Relaxed structures: In2GaP3

In In2GaP3, every In atom was replaced by Al or Sb. Each began in the structure of In2GaP3, and the atoms and the lattice relaxed within its symmetry.

In2GaP3 (R3), relaxed in OFR2 (VASP):
{"group": "R3", "cell": {"a": 6.998, "c": 19.979}, "sites": [["Ga", "3a", 0, 0, 0.1691], ["Ga", "3a", 0, 0, 0.8316], ["In", "3a", 0, 0, 0.4992], ["In", "9b", 0.0001, 0.3283, 0.0006], ["P", "3a", 0, 0, 0.2882], ["P", "3a", 0, 0, 0.6252], ["P", "3a", 0, 0, 0.95], ["P", "9b", 0.0204, 0.3363, 0.7949]]}

In2GaP3 (R3), relaxed in LC-ωPBE (our DFT code):
{"group": "R3", "cell": {"a": 6.918, "c": 19.727}, "sites": [["Ga", "3a", 0, 0, 0.1687], ["Ga", "3a", 0, 0, 0.8316], ["In", "3a", 0, 0, 0.4994], ["In", "9b", 0.0003, 0.3287, 0.0006], ["P", "3a", 0, 0, 0.2882], ["P", "3a", 0, 0, 0.6253], ["P", "3a", 0, 0, 0.9506], ["P", "9b", 0.0188, 0.336, 0.7948]]}

Al2GaP3 (R3), relaxed in r2SCAN (our DFT code):
{"group": "R3", "cell": {"a": 6.684, "c": 19.054}, "sites": [["Al", "3a", 0, 0, 0.4998], ["Al", "9b", 0, 0.3336, 0.6667], ["Ga", "3a", 0, 0, 0.1664], ["Ga", "3a", 0, 0, 0.8329], ["P", "3a", 0, 0, 0.0418], ["P", "3a", 0, 0, 0.3752], ["P", "3a", 0, 0, 0.7083], ["P", "9b", 0.0001, 0.3338, 0.5418]]}

Al2GaP3 (R3), relaxed in PBEsol (our DFT code):
{"group": "R3", "cell": {"a": 6.672, "c": 19.009}, "sites": [["Al", "3a", 0, 0, 0.5001], ["Al", "9b", 0.0004, 0.3334, 0.6666], ["Ga", "3a", 0, 0, 0.1672], ["Ga", "3a", 0, 0, 0.8336], ["P", "3a", 0, 0, 0.2917], ["P", "3a", 0, 0, 0.6248], ["P", "3a", 0, 0, 0.9581], ["P", "9b", 0.001, 0.3335, 0.7916]]}

Al2GaP3 (R3), relaxed in OFR2 (VASP):
{"group": "R3", "cell": {"a": 6.658, "c": 18.99}, "sites": [["Al", "3a", 0, 0, 0.5], ["Al", "9b", 0.0005, 0.3336, 0], ["Ga", "3a", 0, 0, 0.1662], ["Ga", "3a", 0, 0, 0.8328], ["P", "3a", 0, 0, 0.0418], ["P", "3a", 0, 0, 0.3753], ["P", "3a", 0, 0, 0.7084], ["P", "9b", 0.0001, 0.3342, 0.5418]]}

Al2GaP3 (R3), relaxed in LC-ωPBE (our DFT code):
{"group": "R3", "cell": {"a": 6.618, "c": 18.855}, "sites": [["Al", "3a", 0, 0, 0.5], ["Al", "9b", 0.0005, 0.3336, 0.6666], ["Ga", "3a", 0, 0, 0.1671], ["Ga", "3a", 0, 0, 0.8335], ["P", "3a", 0, 0, 0.2914], ["P", "3a", 0, 0, 0.6249], ["P", "3a", 0, 0, 0.9578], ["P", "9b", 0.0017, 0.3336, 0.7918]]}

Al2GaP3 (R3), relaxed in HSE06 (our DFT code):
{"group": "R3", "cell": {"a": 6.689, "c": 19.045}, "sites": [["Al", "3a", 0, 0, 0.4999], ["Al", "9b", 0.0003, 0.3335, 0.0001], ["Ga", "3a", 0, 0, 0.1664], ["Ga", "3a", 0, 0, 0.833], ["P", "3a", 0, 0, 0.0415], ["P", "3a", 0, 0, 0.3751], ["P", "3a", 0, 0, 0.7082], ["P", "9b", 0, 0.3333, 0.5419]]}

Sb2GaP3 (R3), unstable to distortion according to a learned potential, relaxed in PBEsol (our DFT code):
{"group": "R3", "cell": {"a": 7.777, "c": 16.948}, "sites": [["Ga", "3a", 0, 0, 0.1603], ["Ga", "3a", 0, 0, 0.8251], ["P", "3a", 0, 0, 0.3057], ["P", "3a", 0, 0, 0.6359], ["P", "3a", 0, 0, 0.9677], ["P", "9b", 0.0325, 0.3351, 0.8041], ["Sb", "3a", 0, 0, 0.4841], ["Sb", "9b", 0.0042, 0.3368, 0.653]]}

Sb2GaP3 (R3), unstable to distortion according to a learned potential, relaxed in OFR2 (VASP):
{"group": "R3", "cell": {"a": 7.786, "c": 17.082}, "sites": [["Ga", "3a", 0, 0, 0.1621], ["Ga", "3a", 0, 0, 0.8257], ["P", "3a", 0, 0, 0.3058], ["P", "3a", 0, 0, 0.6348], ["P", "3a", 0, 0, 0.9666], ["P", "9b", 0.0353, 0.3354, 0.8032], ["Sb", "3a", 0, 0, 0.4849], ["Sb", "9b", 0.005, 0.3372, 0.6535]]}

Sb2GaP3 (R3), unstable to distortion according to a learned potential, relaxed in HSE06 (our DFT code):
{"group": "R3", "cell": {"a": 7.807, "c": 17.154}, "sites": [["Ga", "3a", 0, 0, 0.1628], ["Ga", "3a", 0, 0, 0.8268], ["P", "3a", 0, 0, 0.306], ["P", "3a", 0, 0, 0.6341], ["P", "3a", 0, 0, 0.9674], ["P", "9b", 0.0349, 0.3351, 0.802], ["Sb", "3a", 0, 0, 0.4862], ["Sb", "9b", 0.0049, 0.3375, 0.6536]]}

Sb2GaP3 (R3), held on the lattice of In2GaP3, relaxed in r2SCAN (our DFT code):
{"group": "R3", "cell": {"a": 7.027, "c": 20.059}, "sites": [["Ga", "3a", 0, 0, 0.1868], ["Ga", "3a", 0, 0, 0.8414], ["P", "3a", 0, 0, 0.3061], ["P", "3a", 0, 0, 0.5787], ["P", "3a", 0, 0, 0.9609], ["P", "9b", 0.0551, 0.343, 0.8027], ["Sb", "3a", 0, 0, 0.4585], ["Sb", "9b", 0.0215, 0.2845, 0.6698]]}

Sb2GaP3 (R3), held on the lattice of In2GaP3, relaxed in PBEsol (our DFT code):
{"group": "R3", "cell": {"a": 6.998, "c": 19.967}, "sites": [["Ga", "3a", 0, 0, 0.188], ["Ga", "3a", 0, 0, 0.8413], ["P", "3a", 0, 0, 0.308], ["P", "3a", 0, 0, 0.5783], ["P", "3a", 0, 0, 0.9609], ["P", "9b", 0.0533, 0.3435, 0.8026], ["Sb", "3a", 0, 0, 0.4563], ["Sb", "9b", 0.0213, 0.2838, 0.6697]]}

Sb2GaP3 (R3), held on the lattice of In2GaP3, relaxed in OFR2 (VASP):
{"group": "R3", "cell": {"a": 6.997, "c": 19.978}, "sites": [["Ga", "3a", 0, 0, 0.1874], ["Ga", "3a", 0, 0, 0.8416], ["P", "3a", 0, 0, 0.3067], ["P", "3a", 0, 0, 0.5781], ["P", "3a", 0, 0, 0.9611], ["P", "9b", 0.0548, 0.3431, 0.8028], ["Sb", "3a", 0, 0, 0.4568], ["Sb", "9b", 0.0212, 0.2828, 0.67]]}

Sb2GaP3 (R3), held on the lattice of In2GaP3, relaxed in HSE06 (our DFT code):
{"group": "R3", "cell": {"a": 7.032, "c": 20.041}, "sites": [["Ga", "3a", 0, 0, 0.1591], ["Ga", "3a", 0, 0, 0.8131], ["P", "3a", 0, 0, 0.0387], ["P", "3a", 0, 0, 0.421], ["P", "3a", 0, 0, 0.6933], ["P", "9b", 0.0102, 0.3866, 0.5309], ["Sb", "3a", 0, 0, 0.5412], ["Sb", "9b", 0.0679, 0.3807, 0.9969]]}
